In4PAs3 (C2/m)

The starting structure is that of InAs (Fm-3m), with 1/4 of the As replaced by P in one ordered arrangement.

r2SCAN: meta-GGA DFT, gave the structure
HSE06: hybrid DFT, relaxed for itself
PBEsol: plane-wave DFT, relaxed for itself

Computing times, on virtual CPUs of a shared AMD EPYC server
Method | k-points | One run
r2SCAN | 10×10×6 | 3.2 min on 2 CPUs
PBEsol | 10×10×6 | 2.4 min on 1 CPU
r2SCAN+SOC | 10×10×6 | 3.2 min on 12 CPUs
HSE06 | 8×8×5 | 2.9 min on 8 CPUs
One run is the wall time to compute the 8-atom cell from scratch, at fixed geometry with those k-points, plus any analysis of its bands, orbitals and charges, which differs between methods.

The formation energy's elemental references include orthorhombic P. HSE06 tends to make a metal's bands too wide and its moments too large, so a GGA is often nearer to measurement. The density of states is a broadened average over interpolated bands, and can be 20% or more from the value at the Fermi level itself.

Property | Method and value
Formation energy (eV/atom) | r2SCAN gives −0.140, HSE06 gives −0.066, PBEsol gives −0.051
Volume per atom (Å³) | r2SCAN gives 22.40, HSE06 gives 22.28, PBEsol gives 22.00
Bulk modulus (GPa) | HSE06 gives 75, PBEsol gives 74
Density of states within 0.4 eV of E_F (states/eV per atom) | r2SCAN gives 0.46, HSE06 gives 0.41, PBEsol gives 0.49
Shear modulus (GPa) | HSE06 gives 32, PBEsol gives 31
Debye temperature from elasticity (K) | HSE06 gives 260, PBEsol gives 255

It has no band gap in r2SCAN. It has none in HSE06 either. The tight-binding model GFN1-xTB disagrees on the volume per atom, giving 19.49 Å³.

At 0 K, r2SCAN finds no imaginary vibration at the zone centre, though the machine-learned potential PET-OMat-S finds a vibration that is very soft or unstable.

The crystal is monoclinic (C2/m). Its primitive cell in POSCAR format:
In4PAs3
1.0
6.6367 -1.9877 0.0003
6.6367 1.9877 0.0003
-1.2065 0 6.793
P As In
1 3 4
Direct
0.5 0.5 0
0.2508 0.2508 0.2483
0.7492 0.7492 0.7517
0 0 0.5
0.3757 0.3757 0.6335
0.8797 0.8797 0.119
0.6243 0.6243 0.3665
0.1203 0.1203 0.881